Orthorhombic TmFe2Co2C from first principles

The starting structure is that of SmFe2Co2B (Cmm2), with Sm replaced by Tm, and B replaced by C.

VASP relaxed the atoms and the lattice in PBE, with PBE PAW potentials (C, Fe_pv, Co, Tm_3), a 520 eV cutoff, Gaussian smearing of 0.1 eV and 6×6×4 k-points along the computed cell's own vectors. The spins are collinear and spin–orbit coupling is left out, so no moment has an orbital part. An atom's moment is the part within a sphere round it, so the atoms' moments needn't add up to the cell's. In a test, such moments on V to Ni lay typically 0.2 to 0.4 μB from measured ordered moments. In a test, a search of spin orders like the one below ended with antiparallel spins for three in four known antiferromagnets, and with parallel ones for seven in eight ferromagnets.

Computing times, on virtual CPUs of a shared server
Method | k-points | Work | Runs | Total CPU time
PBE (VASP) | 6×6×4 | 1 cell of 12 atoms, relaxed | 7 | 16 h
A total includes any relaxation, mostly from another method's geometry, and further runs for band edges, spin states, other properties or references, whose cells and meshes can differ.

The 4f electrons of Tm are frozen in the core, as in Tm³⁺, so no computed moment includes theirs. By Hund's rules the free ion has 7 μB, from spin and orbit together, and a crystal's field can lower that. The PBE formation energy is against the pure elements, each relaxed by the same method, and has no fitted corrections. In a test on known compounds, such values lay typically 0.05 eV per atom from measured enthalpies, and over 0.18 in one case of ten. It doesn't show whether the crystal is stable against other compounds.

Property | Method and value
Net spin moment of the 12-atom cell, without the 4f electrons of Tm | PBE gives 9.70 μB
Formation energy | PBE gives −0.185 eV/atom
Volume | PBE gives 12.11 Å³ per atom

In PBE the state given has parallel spins, and no gap or one of under 0.1 eV. Its spins started with sizes of 3 μB on Fe and 2.5 μB on Co. The crystal was first relaxed from a start with parallel spins, and two other patterns of signs were then tried at that geometry. The first state is the one given. The nearest other had antiparallel spins that cancel, and lay 16 meV per atom of Co or Fe above it. An order that wasn't tried may lie lower. The relaxation kept the symmetry of the atoms and their starting spins. Any distortions of under 0.02 Å were then averaged out.

The crystal is orthorhombic, Cmm2 (No. 35), with a = 4.974 Å, b = 8.763 Å, c = 6.668 Å. These and the sites are of the conventional cell, and the computed one has 12 atoms.

Element | Site | Position | Spin moment in PBE, without the 4f electrons of Tm (μB)
C | 4e | 0, 0.1648, 0.5010 | −0.03
Fe | 4c | 1/4, 1/4, 0.2982 | 1.55
Fe | 4e | 0, 0.1696, 0.9988 | 2.62
Co | 2a | 0, 0, 0.6996 | 0.40
Co | 4c | 1/4, 1/4, 0.6973 | 0.47
Co | 2a | 0, 0, 0.2970 | 0.68
Tm | 2b | 0, 1/2, 0.0044 | −0.23
Tm | 2b | 0, 1/2, 0.5085 | −0.24